Relaxed structures: BeCdGe2As4

One point defect at a time was put into BeCdGe2As4: Ge-on-As antisite; As-on-Cd antisite; Li interstitial. The perfect cell has 32 atoms. Its lattice was held, and the atoms relaxed.

A neutral Ge-on-As antisite in BeCdGe2As4 (I-4), 32-atom cell, relaxed in r2SCAN:
32
Lattice="-5.6607 -5.6607 0 5.6607 -5.6607 0 -5.6607 0 11.1953" pbc="T T T"
Ge 2.835 -8.481 0.005
Be 0.022 -5.661 0.009
As -1.264 -7.066 1.3
As -4.379 -4.245 1.29
As 1.308 -4.24 1.268
As -1.255 -1.397 1.261
Ge 0.008 -8.49 2.813
Cd 2.837 -5.675 2.796
Cd -2.817 -5.644 2.823
Ge -0.04 -2.876 2.753
As -1.421 -9.77 4.306
As -4.262 -7.237 4.307
As 1.414 -7.206 4.318
Ge -1.455 -4.043 4.369
Be -2.831 -8.496 5.607
Ge -5.674 -5.671 5.593
Ge -0.031 -5.644 5.566
Be -2.903 -2.816 5.63
As -4.09 -9.941 6.873
As -7.223 -7.096 6.881
As -1.547 -7.091 6.884
As -4.133 -4.261 6.904
Cd -5.63 -8.498 8.364
Ge -8.47 -5.657 8.41
Ge -2.821 -5.67 8.396
Cd -5.673 -2.832 8.42
As -4.246 -6.942 9.9
As -7.068 -4.389 9.936
As -1.399 -4.371 9.881
As -4.236 -1.27 9.902
Be -5.656 -11.306 11.174
Ge -8.472 -8.481 11.184

A neutral Ge-on-As antisite in BeCdGe2As4 (I-4), 32-atom cell, relaxed in PBEsol:
32
Lattice="-5.633 -5.633 0 5.633 -5.633 0 -5.633 0 11.1779" pbc="T T T"
Ge 2.822 -8.438 0.007
Be 0.024 -5.635 0.01
As -1.256 -7.013 1.297
As -4.358 -4.242 1.288
As 1.302 -4.237 1.264
As -1.244 -1.372 1.258
Ge -0.043 -2.866 2.75
Ge 0.008 -8.45 2.809
Cd -2.801 -5.616 2.82
Cd 2.825 -5.648 2.791
As -1.433 -9.718 4.302
As -4.227 -7.206 4.299
As 1.423 -7.172 4.312
Ge -1.471 -4.015 4.37
Be -2.821 -8.453 5.596
Ge -5.647 -5.644 5.581
Ge -0.036 -5.616 5.551
Be -2.896 -2.795 5.632
As -4.068 -9.881 6.855
As -7.188 -7.079 6.87
As -1.54 -7.074 6.869
As -4.114 -4.226 6.893
Cd -5.597 -8.459 8.348
Ge -8.424 -5.627 8.397
Ge -2.806 -5.644 8.382
Cd -5.647 -2.819 8.409
As -4.242 -6.907 9.885
As -7.015 -4.37 9.927
As -1.373 -4.351 9.866
As -4.231 -1.26 9.888
Be -5.626 -11.248 11.155
Ge -8.428 -8.439 11.165

A neutral As-on-Cd antisite in BeCdGe2As4 (I-4), 32-atom cell, relaxed in r2SCAN:
{"group": "I-4", "cell": {"a": 8.005, "c": 22.391}, "sites": [["As", "2d", 0, 0.5, 0.75], ["As", "8g", 0.0144, 0.2396, 0.3181], ["As", "8g", 0.0145, 0.2326, 0.817], ["As", "8g", 0.0145, 0.7372, 0.5672], ["As", "8g", 0.0152, 0.7396, 0.0681], ["Be", "8g", 0.2481, 0.7517, 0.6249], ["Cd", "2a", 0, 0, 0], ["Cd", "2b", 0, 0, 0.5], ["Cd", "2c", 0, 0.5, 0.25], ["Ge", "4e", 0, 0, 0.2529], ["Ge", "4f", 0, 0.5, 0.0007], ["Ge", "8g", 0.2486, 0.7508, 0.3755]]}

A neutral As-on-Cd antisite in BeCdGe2As4 (I-4), 32-atom cell, relaxed in PBEsol:
{"group": "I-4", "cell": {"a": 7.966, "c": 22.356}, "sites": [["As", "2d", 0, 0.5, 0.75], ["As", "8g", 0.0156, 0.2335, 0.8172], ["As", "8g", 0.0163, 0.7384, 0.5671], ["As", "8g", 0.0163, 0.2412, 0.3183], ["As", "8g", 0.0169, 0.7414, 0.0683], ["Be", "8g", 0.2477, 0.751, 0.625], ["Cd", "2a", 0, 0, 0], ["Cd", "2b", 0, 0, 0.5], ["Cd", "2c", 0, 0.5, 0.25], ["Ge", "4e", 0, 0, 0.2531], ["Ge", "4f", 0, 0.5, 0.0009], ["Ge", "8g", 0.2483, 0.751, 0.3756]]}

A neutral Li interstitial in BeCdGe2As4 (I-4), 32-atom cell, relaxed in r2SCAN:
33
Lattice="-5.6607 -5.6607 0 5.6607 -5.6607 0 -5.6607 0 11.1953" pbc="T T T"
Be -5.661 -5.661 0.018
Ge -2.83 -2.83 0.017
Ge -2.83 -8.491 0.145
As -1.214 -7.004 1.306
As 1.214 -4.317 1.306
As -4.394 -4.245 1.299
As -1.266 -1.415 1.299
Ge 0.009 -8.462 2.801
Cd 2.824 -5.677 2.806
Cd -2.824 -5.644 2.806
Ge -0.009 -2.859 2.801
As -1.452 -9.72 4.27
As -4.209 -7.262 4.27
As 1.436 -7.236 4.334
As -1.436 -4.086 4.334
Ge -5.661 -5.661 5.506
Be -2.83 -8.491 5.574
Ge 0 -5.661 5.576
Be -2.83 -2.83 5.635
As -4.109 -9.893 6.854
As -1.552 -7.089 6.854
As -7.221 -7.041 6.872
As -4.1 -4.28 6.872
Cd -5.618 -8.481 8.383
Ge -2.812 -5.705 8.394
Ge -8.509 -5.616 8.394
Cd -5.703 -2.841 8.383
Li -2.83 -2.83 8.507
As -4.24 -6.936 9.915
As -7.082 -4.385 9.915
As -1.408 -4.388 9.932
As -4.253 -1.273 9.932
Be -5.661 -5.661 11.165

A neutral Li interstitial in BeCdGe2As4 (I-4), 32-atom cell, relaxed in PBEsol:
33
Lattice="-5.633 -5.633 0 5.633 -5.633 0 -5.633 0 11.1779" pbc="T T T"
Be -5.633 -5.633 0.016
Ge -2.817 -2.817 0.021
Ge -2.817 -8.45 0.148
As -1.207 -6.953 1.303
As 1.207 -4.313 1.303
As -4.377 -4.243 1.296
As -1.256 -1.39 1.296
Ge 0.008 -8.422 2.797
Cd 2.81 -5.652 2.801
Cd -2.81 -5.614 2.801
Ge -0.008 -2.844 2.797
As -1.468 -9.666 4.264
As -4.165 -7.233 4.264
As 1.449 -7.206 4.33
As -1.449 -4.06 4.33
Ge -5.633 -5.633 5.478
Be -2.817 -8.45 5.581
Ge 0 -5.633 5.563
Be -2.817 -2.817 5.637
As -4.094 -9.828 6.845
As -1.539 -7.071 6.845
As -7.182 -7.012 6.851
As -4.084 -4.254 6.851
Cd -5.605 -8.438 8.37
Ge -2.8 -5.68 8.381
Ge -8.466 -5.586 8.381
Cd -5.661 -2.828 8.37
Li -2.817 -2.817 8.5
As -4.237 -6.906 9.901
As -7.029 -4.36 9.901
As -1.389 -4.368 9.922
As -4.244 -1.265 9.922
Be -5.633 -5.633 11.137
